Relaxed structures: Y4Hf3Ti3O18

In Y4Hf3Ti3O18, every Ti atom was replaced by Si, Ge or Zr. Each began in the structure of Y4Hf3Ti3O18, and the atoms and the lattice relaxed within its symmetry.

Y4Hf3Ti3O18 (Cm), unstable to distortion according to a learned potential, relaxed in PBEsol (VASP):
{"group": "Cm", "cell": {"a": 16.562, "b": 5.534, "c": 9.584, "beta": 125.23}, "sites": [["Hf", "2a", 0.24, 0.5, 0.7414], ["Hf", "2a", 0.2582, 0, 0.2624], ["Hf", "2a", 0.4112, 0, 0.0727], ["O", "2a", 0.1446, 0.5, 0.8109], ["O", "2a", 0.2001, 0, 0.4099], ["O", "2a", 0.3004, 0.5, 0.6], ["O", "2a", 0.3663, 0, 0.2237], ["O", "2a", 0.4926, 0.5, 0.4852], ["O", "2a", 0.4929, 0, 0.9728], ["O", "4b", 0.0177, 0.2357, 0.2129], ["O", "4b", 0.1325, 0.2821, 0.5409], ["O", "4b", 0.1551, 0.256, 0.1164], ["O", "4b", 0.3401, 0.2445, 0.8774], ["O", "4b", 0.3568, 0.2223, 0.4569], ["O", "4b", 0.4933, 0.2585, 0.7677], ["Ti", "2a", 0.0774, 0, 0.4119], ["Ti", "2a", 0.0915, 0.5, 0.9394], ["Ti", "2a", 0.4195, 0.5, 0.582], ["Y", "2a", 0.002, 0.5, 0.5304], ["Y", "2a", 0.005, 0, 0.9969], ["Y", "2a", 0.1532, 0.5, 0.3378], ["Y", "2a", 0.3545, 0, 0.6784]]}

Y4Hf3Si3O18 (Cm), unstable to distortion according to a learned potential, relaxed in PBEsol (VASP):
{"group": "Cm", "cell": {"a": 16.115, "b": 5.32, "c": 9.225, "beta": 122.41}, "sites": [["Hf", "2a", 0.2427, 0.5, 0.7707], ["Hf", "2a", 0.2553, 0, 0.2536], ["Hf", "2a", 0.4321, 0, 0.1031], ["O", "2a", 0.1404, 0.5, 0.8366], ["O", "2a", 0.1945, 0, 0.4109], ["O", "2a", 0.3111, 0.5, 0.6398], ["O", "2a", 0.3732, 0, 0.2382], ["O", "2a", 0.4845, 0.5, 0.4557], ["O", "2a", 0.4961, 0, 0.9454], ["O", "4b", 0.0336, 0.2366, 0.2516], ["O", "4b", 0.1408, 0.2576, 0.5708], ["O", "4b", 0.1487, 0.2477, 0.0908], ["O", "4b", 0.3283, 0.2727, 0.4219], ["O", "4b", 0.3503, 0.2487, 0.9057], ["O", "4b", 0.472, 0.2683, 0.703], ["Si", "2a", 0.0845, 0, 0.4194], ["Si", "2a", 0.1056, 0.5, 0.9719], ["Si", "2a", 0.4139, 0.5, 0.5448], ["Y", "2a", 0.009, 0.5, 0.5378], ["Y", "2a", 0.178, 0.5, 0.3795], ["Y", "2a", 0.3463, 0, 0.6713], ["Y", "2a", 0.4854, 0.5, 0.9336]]}

Y4Hf3Ge3O18 (Cm), unstable to distortion according to a learned potential, relaxed in PBEsol (VASP):
{"group": "Cm", "cell": {"a": 16.548, "b": 5.408, "c": 9.421, "beta": 124.64}, "sites": [["Ge", "2a", 0.083, 0, 0.4146], ["Ge", "2a", 0.0906, 0.5, 0.9391], ["Ge", "2a", 0.4188, 0.5, 0.5655], ["Hf", "2a", 0.2437, 0.5, 0.7619], ["Hf", "2a", 0.2551, 0, 0.2495], ["Hf", "2a", 0.4216, 0, 0.0933], ["O", "2a", 0.1506, 0.5, 0.8345], ["O", "2a", 0.1959, 0, 0.4051], ["O", "2a", 0.3149, 0.5, 0.6388], ["O", "2a", 0.3738, 0, 0.2414], ["O", "2a", 0.4834, 0.5, 0.4568], ["O", "2a", 0.4871, 0, 0.9518], ["O", "4b", 0.0281, 0.2354, 0.2276], ["O", "4b", 0.1388, 0.2722, 0.5592], ["O", "4b", 0.1465, 0.249, 0.0957], ["O", "4b", 0.3302, 0.2583, 0.4306], ["O", "4b", 0.3452, 0.2479, 0.9027], ["O", "4b", 0.485, 0.2464, 0.7268], ["Y", "2a", 0.01, 0.5, 0.5379], ["Y", "2a", 0.1775, 0.5, 0.364], ["Y", "2a", 0.3495, 0, 0.6702], ["Y", "2a", 0.4967, 0.5, 0.9905]]}

Y4Hf3Zr3O18 (Cm), unstable to distortion according to a learned potential, relaxed in PBEsol (VASP):
{"group": "Cm", "cell": {"a": 16.698, "b": 5.836, "c": 9.905, "beta": 126.21}, "sites": [["Hf", "2a", 0.2383, 0.5, 0.7504], ["Hf", "2a", 0.2646, 0, 0.2528], ["Hf", "2a", 0.4018, 0, 0.7516], ["O", "2a", 0.0006, 0, 0.4998], ["O", "2a", 0.1378, 0.5, 0.4902], ["O", "2a", 0.2079, 0, 0.9956], ["O", "2a", 0.2919, 0.5, 0.0032], ["O", "2a", 0.3609, 0, 0.5115], ["O", "2a", 0.4989, 0, 0.0006], ["O", "4b", 0.0067, 0.2366, 0.8127], ["O", "4b", 0.1303, 0.298, 0.7329], ["O", "4b", 0.162, 0.251, 0.1862], ["O", "4b", 0.3331, 0.2388, 0.8063], ["O", "4b", 0.3693, 0.2036, 0.268], ["O", "4b", 0.4933, 0.2649, 0.1885], ["Y", "2a", 0.0012, 0.5, 0.5008], ["Y", "2a", 0.0099, 0, 0.0115], ["Y", "2a", 0.1414, 0.5, 0.9593], ["Y", "2a", 0.3575, 0, 0.034], ["Zr", "2a", 0.0758, 0, 0.7477], ["Zr", "2a", 0.0986, 0.5, 0.2504], ["Zr", "2a", 0.4237, 0.5, 0.2514]]}

Y4Hf3Si3O18 (Cm), held on the lattice of Y4Hf3Ti3O18, relaxed in r2SCAN (VASP):
{"group": "Cm", "cell": {"a": 16.647, "b": 5.547, "c": 9.617, "beta": 125.29}, "sites": [["Hf", "2a", 0.2476, 0.5, 0.7145], ["Hf", "2a", 0.2547, 0, 0.2564], ["Hf", "2a", 0.4303, 0, 0.7542], ["O", "2a", 0.1438, 0.5, 0.441], ["O", "2a", 0.1938, 0, 0.9682], ["O", "2a", 0.3097, 0.5, 0.97], ["O", "2a", 0.3649, 0, 0.5055], ["O", "2a", 0.4832, 0.5, 0.5146], ["O", "2a", 0.498, 0, 0.0593], ["O", "4b", 0.0331, 0.2428, 0.8032], ["O", "4b", 0.1422, 0.2575, 0.7047], ["O", "4b", 0.1475, 0.246, 0.21], ["O", "4b", 0.3232, 0.2791, 0.2329], ["O", "4b", 0.3541, 0.2476, 0.7988], ["O", "4b", 0.4697, 0.2767, 0.2493], ["Si", "2a", 0.0855, 0, 0.7472], ["Si", "2a", 0.1094, 0.5, 0.2422], ["Si", "2a", 0.4141, 0.5, 0.2989], ["Y", "2a", 0.015, 0.5, 0.4824], ["Y", "2a", 0.1773, 0.5, 0.9637], ["Y", "2a", 0.3487, 0, 0.0249], ["Y", "2a", 0.4845, 0.5, 0.0591]]}

Y4Hf3Si3O18 (Cm), held on the lattice of Y4Hf3Ti3O18, relaxed in PBEsol (VASP):
{"group": "Cm", "cell": {"a": 16.562, "b": 5.534, "c": 9.584, "beta": 125.23}, "sites": [["Hf", "2a", 0.2471, 0.5, 0.7796], ["Hf", "2a", 0.2539, 0, 0.2534], ["Hf", "2a", 0.4304, 0, 0.1058], ["O", "2a", 0.1433, 0.5, 0.8434], ["O", "2a", 0.1943, 0, 0.4183], ["O", "2a", 0.3116, 0.5, 0.6498], ["O", "2a", 0.3664, 0, 0.2277], ["O", "2a", 0.4839, 0.5, 0.4537], ["O", "2a", 0.4965, 0, 0.9381], ["O", "4b", 0.033, 0.2425, 0.2612], ["O", "4b", 0.1423, 0.2598, 0.5777], ["O", "4b", 0.1471, 0.2447, 0.0836], ["O", "4b", 0.3234, 0.278, 0.4155], ["O", "4b", 0.3537, 0.2479, 0.9086], ["O", "4b", 0.471, 0.2743, 0.6941], ["Si", "2a", 0.0853, 0, 0.4226], ["Si", "2a", 0.1078, 0.5, 0.9736], ["Si", "2a", 0.4144, 0.5, 0.5329], ["Y", "2a", 0.0139, 0.5, 0.5449], ["Y", "2a", 0.1774, 0.5, 0.3921], ["Y", "2a", 0.3495, 0, 0.6714], ["Y", "2a", 0.4832, 0.5, 0.9113]]}
